Relaxed structures: Ru7Co3

The amount of Mn in Ru7Co3 was varied, by putting it in place of one Co atom (site 1 of 2) in cells of 30 and 20 atoms. In each cell the atoms and the lattice relaxed.

Ru7Co3 (P-6m2), spin-polarized, relaxed in HSE06 (doubtful):
{"group": "P-6m2", "cell": {"a": 2.675, "c": 21.068}, "sites": [["Co", "1e", "2/3", "1/3", 0], ["Co", "2h", "1/3", "2/3", 0.2975], ["Ru", "1d", "1/3", "2/3", 0.5], ["Ru", "2h", "1/3", "2/3", 0.1], ["Ru", "2i", "2/3", "1/3", 0.1961], ["Ru", "2i", "2/3", "1/3", 0.4024]]}

Mn substituting for Co (site 1 of 2) in Ru7Co3 (P-6m2), 11.1% Mn, spin-polarized, relaxed in PBEsol (doubtful):
{"group": "P-62m", "cell": {"a": 4.594, "c": 20.578}, "sites": [["Co", "2c", "1/3", "2/3", 0], ["Co", "6i", 0, 0.3331, 0.2987], ["Mn", "1a", 0, 0, 0], ["Ru", "2e", 0, 0, 0.2004], ["Ru", "2e", 0, 0, 0.397], ["Ru", "3g", 0, 0.3333, 0.5], ["Ru", "4h", "1/3", "2/3", 0.2009], ["Ru", "4h", "1/3", "2/3", 0.397], ["Ru", "6i", 0, 0.3346, 0.0981]]}

Mn substituting for Co (site 1 of 2) in Ru7Co3 (P-6m2), 16.7% Mn, spin-polarized, relaxed in PBEsol:
{"group": "P-6m2", "cell": {"a": 2.652, "c": 41.131}, "sites": [["Co", "1f", "2/3", "1/3", 0.5], ["Co", "2h", "1/3", "2/3", 0.1495], ["Co", "2h", "1/3", "2/3", 0.3508], ["Mn", "1e", "2/3", "1/3", 0], ["Ru", "2h", "1/3", "2/3", 0.0486], ["Ru", "2h", "1/3", "2/3", 0.2502], ["Ru", "2h", "1/3", "2/3", 0.451], ["Ru", "2i", "2/3", "1/3", 0.1006], ["Ru", "2i", "2/3", "1/3", 0.1986], ["Ru", "2i", "2/3", "1/3", 0.3017], ["Ru", "2i", "2/3", "1/3", 0.3999]]}
